MnAg3S4 (I-42m)

The starting structure is a calculated one from the Alexandria database (agm003557130).

How was it computed?
We optimised the atoms and lattice with plane-wave r2SCAN in our DFT code, keeping the symmetry. We then ran the hybrid HSE06 (our DFT code) on the result. For comparison we relaxed it with PBEsol (our DFT code).

Computing times, on virtual CPUs of a shared AMD EPYC server
Method | k-points | One run
r2SCAN (our DFT code) | 9×9×9 | 1.8 min on 2 CPUs
r2SCAN (VASP) | 9×9×9 | not given
PBEsol (our DFT code) | 9×9×9 | 2 min on 1 CPU
TASK (VASP) | 9×9×9 | not given
r2SCAN (our DFT code, second run) | 9×9×9 | 2 min on 1 CPU
HSE12s (our DFT code) | 5×5×5 | 66 s on 6 CPUs
HSE06 (our DFT code) | 9×9×9 | 2.2 min on 16 CPUs
PBEsol+DMFT (w2dynamics) | 6×6×6 | not given
One run is the wall time to compute the 8-atom cell from scratch, at fixed geometry with those k-points, plus any analysis of its bands, orbitals and charges, which differs between methods. DMFT's k-points and times are for primitive cells, which can have fewer atoms, and one run covers its bands and all the iterations of its loop.

r2SCAN tends to overstate a metal's moments. The formation energy's elemental references include antiferromagnetic fcc Mn and the S8 molecule. HSE06 tends to make a metal's bands too wide and its moments too large, so a GGA is often nearer to measurement. Bulk MnAg3S4 was computed with parallel spins. At its relaxed geometry under PBEsol, the lower of two antiparallel starts ends within 15 meV per magnetic atom, so the true order is left open. That test may not hold for r2SCAN, which finds much larger moments.

What does the calculation predict?
Property | Method and value
Formation energy (eV/atom) | r2SCAN gives −0.287, PBEsol gives −0.190
Spin moment per atom (μB) | r2SCAN gives 0.25, HSE06 gives 0.25, PBEsol gives 0.25
Volume per atom (Å³) | r2SCAN gives 21.64, PBEsol gives 20.59
Bulk modulus (GPa) | PBEsol gives 72

It has no band gap in r2SCAN. It has none in HSE06 either. Dynamical mean-field theory (PBEsol+DMFT in w2dynamics; U = 6 eV and J = 0.76 eV on Mn d; a static U of 3 eV on S p) describes the paramagnet at 600 K. Such results depend on U and J, and some true Mott insulators stay metals. The paramagnet is a bad metal, in which d electrons of Mn scatter too strongly to form quasiparticles, so it has no mass enhancement. It has unscreened d moments of up to 2.2 μB.

What is known of its stability?
At 0 K, PBEsol finds no imaginary vibration at the zone centre.

Where are the atoms?
{"space_group": "I-42m (No. 121)", "abc_angstrom": [5.681, 5.681, 10.728], "angles": [90, 90, 90], "sites": [["S", "8i", 0.2771, 0.2771, 0.1126], ["Mn", "2b", 0, 0, 0.5], ["Ag", "2a", 0, 0, 0], ["Ag", "4d", 0, 0.5, 0.25]]}